MgGeAl3InS8 (Cm)

MgGeAl3InS8 was modelled from MgGeIn4S8 (R3m) by replacing 75% of the In by Al in an ordered pattern.

r2SCAN: meta-GGA DFT (VASP), gave the structure
HSE06: hybrid DFT (VASP), at the r2SCAN geometry
PBEsol: plane-wave DFT (VASP), relaxed for itself
PET-MAD-S 1.6: machine-learned potential, relaxed for itself

Computing times, on virtual CPUs of a shared AMD EPYC server
Method | k-points | One run
r2SCAN (VASP) | 6×6×6 | not given
r2SCAN (GPAW) | 6×6×6 | 11 min on 8 CPUs
PBEsol (VASP) | 6×6×6 | not given
HSE06 (VASP) | 6×6×6 | not given
PET-MAD-S 1.6 | n/a | 2.2 s on 1 CPU
One run is the wall time to compute the 14-atom cell from scratch, at fixed geometry with those k-points, plus any analysis of its bands, orbitals and charges, which differs between methods. HSE06 (VASP) takes its exact exchange from every second k-point along each axis.

The formation energy's elemental references include the S8 molecule. The density of states is a broadened average over interpolated bands, and can be 20% or more from the value at the Fermi level itself.

Monoclinic, Cm (No. 8), with a = 12.722 Å, b = 7.357 Å, c = 7.303 Å, β = 124.8°
Mg 2a (0.0009, 0, 0.002)
S 2a (0.3678, 0, 0.612), 2a (0.8710, 0, 0.152), 4b (0.1424, 0.257, 0.151), 2a (0.8680, 0, 0.597), 4b (0.1050, 0.245, 0.619), 2a (0.3652, 0, 0.142)
Ge 2a (0.6261, 0, 0.377)
Al 2a (0.2370, 0, 0.758), 4b (0.3682, 0.260, 0.374)
In 2a (0.6222, 0, 0.882)

Band gap (eV): r2SCAN gives 0.22, HSE06 gives 0.63, PBEsol gives 0.00
Formation energy (eV/atom): r2SCAN gives −1.008, PBEsol gives −0.883, PET-MAD-S 1.6 gives −1.037
Volume per atom (Å³): r2SCAN gives 20.05, PBEsol gives 19.82, PET-MAD-S 1.6 gives 20.15
Bulk modulus (GPa): PET-MAD-S 1.6 gives 75
Density of states within 0.4 eV of E_F (states/eV per atom): PBEsol gives 0.09

At 0 K, PET-MAD-S 1.6 finds no imaginary vibration at the zone centre. Its r2SCAN energy of mixing from MgGeIn4S8 and MgGeAl4S8 in the R3m structure is +16 meV/atom.